Fe2GaO4 (Fd-3m)

Fe2GaO4 was built from Fe2AlO4 (Imma) by replacing Al by Ga.

How was it computed?
Structure relaxed by PBEsol in the program Quantum ESPRESSO. Relaxed separately: PBE+U (VASP; U = 5.3 eV on Fe d) and the machine-learned potential PET-OMat-S.

Computing times, on virtual CPUs of a shared server
Method | k-points | One run
PBEsol (Quantum ESPRESSO) | 8×8×8 | 3.3 min on 16 CPUs
PBE+U (VASP) | 8×8×8 | not given
rSCAN (VASP) | 8×8×8 | not given
PET-OMat-S | n/a | under 1 s on 1 CPU
One run is the wall time to compute the 14-atom cell from scratch, at fixed geometry with those k-points, plus any analysis of its bands, orbitals and charges, which differs between methods.

The density of states is a broadened average over interpolated bands, and can be 20% or more from the value at the Fermi level itself. PBEsol often misses the gap of magnetic compounds like this one. The spins were started parallel, and another order may lie lower.

Where are the atoms?
{"space_group": "Fd-3m (No. 227, origin choice 1)", "abc_angstrom": [8.354, 8.354, 8.354], "angles": [90, 90, 90], "sites": [["O", "32e", 0.1212, 0.1212, 0.3788], ["Ga", "8a", 0, 0, 0], ["Fe", "16d", 0.125, 0.125, 0.625]]}

What does the calculation predict?
Property | Method and value
Formation energy (eV/atom) | PBEsol gives −1.454
Spin moment per atom (μB) | PBEsol gives 1.29, PBE+U gives 1.29
Volume per atom (Å³) | PBEsol gives 10.41, PBE+U gives 10.84, PET-OMat-S gives 10.73
Density of states within 0.4 eV of E_F (states/eV per atom) | PBEsol gives 0.42, PBE+U gives 0.32

It has no band gap in PBEsol, and the states at the Fermi level are mainly Fe d. In VASP, PBEsol gives a density of states within 0.4 eV of E_F of 0.49 states/eV per atom.

What has been measured?
The measured lattice constant a is 8.358 Å (Galarreta-Rodriguez et al., 2021; on samples of about this composition whose sites are disordered; on nanostructures), while PBEsol gives 8.354 Å for the parent's cell size.